Relaxed structures: ScCu2

Hydrostatic pressure was applied to ScCu2. The atoms and the lattice relaxed at each pressure.

ScCu2 (I4/mmm), at 2.5 GPa, relaxed in PBEsol (VASP):
{"group": "I4/mmm", "cell": {"a": 3.229, "c": 8.213}, "sites": [["Cu", "4e", 0, 0, 0.3255], ["Sc", "2a", 0, 0, 0]]}

ScCu2 (I4/mmm), at 2.5 GPa, relaxed in PBE (Quantum ESPRESSO):
{"group": "I4/mmm", "cell": {"a": 3.275, "c": 8.303}, "sites": [["Cu", "4e", 0, 0, 0.3265], ["Sc", "2a", 0, 0, 0]]}

ScCu2 (I4/mmm), at 5 GPa, relaxed in PBEsol (VASP):
{"group": "I4/mmm", "cell": {"a": 3.207, "c": 8.169}, "sites": [["Cu", "4e", 0, 0, 0.3254], ["Sc", "2a", 0, 0, 0]]}

ScCu2 (I4/mmm), at 5 GPa, relaxed in PBE (Quantum ESPRESSO):
{"group": "I4/mmm", "cell": {"a": 3.251, "c": 8.256}, "sites": [["Cu", "4e", 0, 0, 0.3263], ["Sc", "2a", 0, 0, 0]]}

ScCu2 (I4/mmm), at 10 GPa, relaxed in PBEsol (VASP):
{"group": "I4/mmm", "cell": {"a": 3.168, "c": 8.09}, "sites": [["Cu", "4e", 0, 0, 0.3253], ["Sc", "2a", 0, 0, 0]]}

ScCu2 (I4/mmm), at 10 GPa, relaxed in PBE (Quantum ESPRESSO):
{"group": "I4/mmm", "cell": {"a": 3.209, "c": 8.172}, "sites": [["Cu", "4e", 0, 0, 0.3261], ["Sc", "2a", 0, 0, 0]]}

ScCu2 (I4/mmm), at 10 GPa, relaxed in r2SCAN (GPAW):
{"group": "I4/mmm", "cell": {"a": 3.189, "c": 8.163}, "sites": [["Cu", "4e", 0, 0, 0.3252], ["Sc", "2a", 0, 0, 0]]}
